Trigonal In3Al3P3Sb2As from first principles

In3Al3P3Sb2As was modelled from InAlPAs (P3m1; itself made from InP by substitution) by replacing 66.7% of the As by Sb in an ordered pattern.

Method
GPAW relaxed the cell in PBE, with GPAW's PBE PAW data sets, plane waves to 550 eV, Gaussian smearing of 0.1 eV. That geometry also served for LAK (VASP). A copy was also relaxed with the machine-learned potential PET-OMat-S and LDA (VASP).

Computing times, on virtual CPUs of a shared Intel Xeon (Granite Rapids) server
Method | k-points | One run
PBE (GPAW) | 5×5×5 | 5.4 min on 6 CPUs
LAK (VASP) | 5×5×5 | not given
PET-OMat-S | n/a | under 1 s on 1 CPU
One run is the wall time to compute the 12-atom cell from scratch, at fixed geometry with those k-points, plus any analysis of its bands, orbitals and charges, which differs between methods.

The formation energy's elemental references include orthorhombic P.

Structure
data_In3Al3P3Sb2As
_symmetry_space_group_name_H-M 'P31m'
_symmetry_Int_Tables_number 157
_cell_length_a 7.275
_cell_length_b 7.275
_cell_length_c 7.007
_cell_angle_alpha 90
_cell_angle_beta 90
_cell_angle_gamma 120
loop_
_atom_site_label
_atom_site_fract_x
_atom_site_fract_y
_atom_site_fract_z
Al1 0 0 0.9971
Al2 0.3333 0.6667 0.9757
P1 0 0.329 0.8899
As1 0 0 0.3543
Sb1 0.3333 0.6667 0.3561
In1 0 0.3171 0.5217

In has 1 As at 2.59, 1 P at 2.58 and 2 Sb at 2.74 Å.

Properties
Band gap (eV): PBE gives 0.00, LAK gives 0.52
Formation energy (eV/atom): PBE gives −0.227, PET-OMat-S gives −0.212, LDA gives −0.203
Volume per atom (Å³): PBE gives 26.77, PET-OMat-S gives 26.91, LDA gives 25.39
Bulk modulus (GPa): PET-OMat-S gives 53
Harmonic-mean electron mass (m_e): LAK gives 0.170
Harmonic-mean hole mass (m_e): LAK gives 0.22
Shear modulus (GPa): PET-OMat-S gives 27

It has no band gap in PBE.

Stability
At 0 K, PBE in our DFT code finds no imaginary vibration at the zone centre.